GePtS2Se2 (P3m1)

GePtS2Se2 was derived from SnPtS2Se2 (P3m1; itself made from SnS2 by substitution) by replacing Sn by Ge.

How was it computed?
PBE+D3(BJ): plane-wave DFT (GPAW), gave the structure
r2SCAN: meta-GGA DFT (VASP), at the PBE+D3(BJ) geometry

Computing times, on virtual CPUs of a shared server
Method | k-points | One run
PBE+D3(BJ) (GPAW) | 10×10×2 | 1.8 min on 4 CPUs
r2SCAN (VASP) | 10×10×2 | not given
One run is the wall time to compute the 12-atom cell from scratch, at fixed geometry with those k-points, plus any analysis of its bands, orbitals and charges, which differs between methods.

The density of states is a broadened average over interpolated bands, and can be 20% or more from the value at the Fermi level itself. The formation energy's elemental references include the S8 molecule.

Where are the atoms?
The crystal is trigonal (P3m1). Its primitive cell in extended XYZ format, in Å:
12
Lattice="3.5905 0 0 -1.7953 3.1095 0 0 0 21.592" pbc="T T T"
S 1.795 1.036 8.049
S 0 0 0.112
S 1.795 1.036 18.996
S 0 2.073 13.429
Se 0 2.073 2.711
Se 0 0 5.446
Se 0 0 10.574
Se 0 0 16.139
Ge 0 2.073 17.644
Ge 1.795 1.036 12.083
Pt 0 2.073 6.83
Pt 1.795 1.036 1.344

What does the calculation predict?
Property | PBE+D3(BJ) | r2SCAN
Formation energy (eV/atom) | −0.306 | n/a
Volume per atom (Å³) | 20.09 | n/a
Density of states within 0.4 eV of E_F (states/eV per atom) | 0.18 | 0.13

It has no band gap in PBE+D3(BJ), and the states at the Fermi level are mainly S p and Se p.